Monoclinic Au5Si from first principles

Au5Si was modelled from Cu5Ge (C2/m) by replacing Ge by Si, then replacing Cu by Au.

How was it computed?
Structure relaxed by r2SCAN in the program VASP. Relaxed separately: PBEsol (VASP) and the machine-learned potential SevenNet-l3i5.

Computing times, on virtual CPUs of a shared Intel Xeon server
Method | k-points | One run
r2SCAN (VASP) | 12×12×9 | not given
r2SCAN (GPAW) | 12×12×9 | 8.5 min on 8 CPUs
PBEsol (VASP) | 12×12×9 | not given
OFR2 (VASP) | 12×12×9 | not given
SevenNet-l3i5 | n/a | under 1 s on 1 CPU
One run is the wall time to compute the 6-atom cell from scratch, at fixed geometry with those k-points, plus any analysis of its bands, orbitals and charges, which differs between methods.

A machine-learned potential finds that this structure, once disturbed, distorts and gains at least 21 meV per atom. The density of states is a broadened average over interpolated bands, and can be 20% or more from the value at the Fermi level itself.

Where are the atoms?
data_Au5Si
_symmetry_space_group_name_H-M 'C2/m'
_symmetry_Int_Tables_number 12
_cell_length_a 9.773
_cell_length_b 4.176
_cell_length_c 5.923
_cell_angle_alpha 90
_cell_angle_beta 118.04
_cell_angle_gamma 90
loop_
_atom_site_label
_atom_site_fract_x
_atom_site_fract_y
_atom_site_fract_z
Au1 0 0 0
Au2 0.2793 0 0.6888
Au3 0.4064 0 0.2249
Si1 0 0 0.5

What is known of its stability?
At 0 K, SevenNet-l3i5 finds it unstable, with imaginary vibration in a supercell of 48 atoms (down to 59i cm⁻¹). In r2SCAN it is unstable against its elements.

What does the calculation predict?
Method | Formation energy (eV/atom) | Volume per atom (Å³) | Bulk modulus (GPa) | Density of states at E_F (states/eV per atom)
r2SCAN | 0.053 | 17.78 | n/a | 0.26
PBEsol | 0.007 | 16.82 | n/a | 0.28
SevenNet-l3i5 | 0.034 | 17.90 | 100 | n/a

It has no band gap in r2SCAN, and the states at the Fermi level are mainly Au d and Au s.